Orthorhombic BaSrPbF6 from first principles

BaSrPbF6 was modelled from Ba2PbF6 (Immm) by replacing 50% of the Ba by Sr in an ordered pattern.

How was it computed?
We optimised the atoms and lattice with plane-wave r2SCAN in VASP, keeping the symmetry. We then ran the hybrid HSE06 (VASP) on the result.

Computing times, on virtual CPUs of a shared Intel Xeon server
Method | k-points | One run
r2SCAN (VASP) | 6×6×6 | not given
TASK (GPAW) | 6×6×6 | 12 min on 4 CPUs
GLLB-SC (GPAW) | 6×6×6 | 7.5 min on 2 CPUs
MGGAC (VASP) | 6×6×6 | not given
HSE06 (VASP) | 4×4×4 | not given
HSE06+BSE (VASP) | 5×5×5 | not given
One run is the wall time to compute the 9-atom cell from scratch, at fixed geometry with those k-points, plus any analysis of its bands, orbitals and charges, which differs between methods. The time of a method with +BSE in its name includes its semilocal bands and screening, but not the run whose gap it borrows.

Spin-orbit coupling is left out of the properties listed below, though the crystal holds Pb.

Where are the atoms?
The crystal is orthorhombic (Imm2). Its primitive cell in JSON:
{"lattice_angstrom": [[-4.2256, 0.0, 0.0], [0.0, 5.9747, 0.0], [2.1128, -2.9873, -6.3137]], "species": ["F", "F", "F", "F", "F", "F", "Sr", "Ba", "Pb"], "fractional": [[0.5066, 0.76, 0.0133], [0.5066, 0.2533, 0.0133], [0.8304, 0.0674, 0.6607], [0.1621, 0.9015, 0.3243], [0.8304, 0.5934, 0.6607], [0.1621, 0.4228, 0.3243], [0.6657, 0.6657, 0.3313], [0.3332, 0.3332, 0.6664], [0.0028, 0.0028, 0.0057]]}

What does the calculation predict?
Property | Method and value
Band gap (eV) | r2SCAN gives 5.40, HSE06 gives 6.35
Formation energy (eV/atom) | r2SCAN gives −3.680
Volume per atom (Å³) | r2SCAN gives 17.71
Bulk modulus (GPa) | r2SCAN gives 71

In r2SCAN the gap is indirect; the valence edge is mainly F p and Pb s; the conduction edge is mainly Pb p. GLLB-SC in the program GPAW disagrees on the band gap, giving 8.30 eV. Excitons were added by the Bethe-Salpeter equation (HSE06+BSE, in VASP), on PBEsol bands moved rigidly to the gap of HSE06. In tests, such excitons' binding energies lay up to 35% above those of published calculations. The ions are held still. In a polar crystal their screening weakens the real binding, at times severalfold if it is well under 1 eV. The equation's k-mesh and limited bands can put its refractive index 5% off, or 10% near the absorption edge. HSE06's gap is often 1 to 3 eV too narrow in a wide-gap crystal, and about 1 eV in a thin film, which puts the excitons too low by as much, and an index up to 15% too high. In HSE06+BSE, the lowest direct exciton's binding energy is 1.50 eV, the lowest bright exciton's energy is 5.17 eV and the mean refractive index at 589 nm is 1.72. The binding energy counts from the smallest direct gap, and that exciton is bright.

What is known of its stability?
At 0 K, PBEsol in the program GPAW finds no imaginary vibration at the zone centre. Its r2SCAN energy of mixing from Ba2PbF6 and Sr2PbF6 in the Immm structure is +6 meV/atom.